Relaxed structures: CeAgSn

In CeAgSn, every Ag atom was replaced by Cu, Au or Hg. Each began in the structure of CeAgSn, and the atoms and the lattice relaxed within its symmetry.

CeAgSn (P63mc), spin-polarized, relaxed in PBEsol (VASP):
{"group": "P6_3mc", "cell": {"a": 4.77, "c": 7.335}, "sites": [["Ag", "2b", "1/3", "2/3", 0.0318], ["Ce", "2a", 0, 0, 0.2308], ["Sn", "2b", "1/3", "2/3", 0.4554]]}

CeCuSn (P63mc), spin-polarized, relaxed in PBEsol (VASP):
{"group": "P6_3mc", "cell": {"a": 4.566, "c": 7.302}, "sites": [["Ce", "2a", 0, 0, 0.2234], ["Cu", "2b", "1/3", "2/3", 0.0338], ["Sn", "2b", "1/3", "2/3", 0.4607]]}

CeAuSn (P63mc), spin-polarized, relaxed in PBEsol (VASP):
{"group": "P6_3mc", "cell": {"a": 4.734, "c": 7.402}, "sites": [["Au", "2b", "1/3", "2/3", 0.0399], ["Ce", "2a", 0, 0, 0.2253], ["Sn", "2b", "1/3", "2/3", 0.4528]]}

CeCuSn (P63mc), held on the lattice of CeAgSn, spin-polarized, relaxed in PBEsol (VASP):
{"group": "P6_3mc", "cell": {"a": 4.77, "c": 7.335}, "sites": [["Ce", "2a", 0, 0, 0.2205], ["Cu", "2b", "1/3", "2/3", 0.042], ["Sn", "2b", "1/3", "2/3", 0.4554]]}
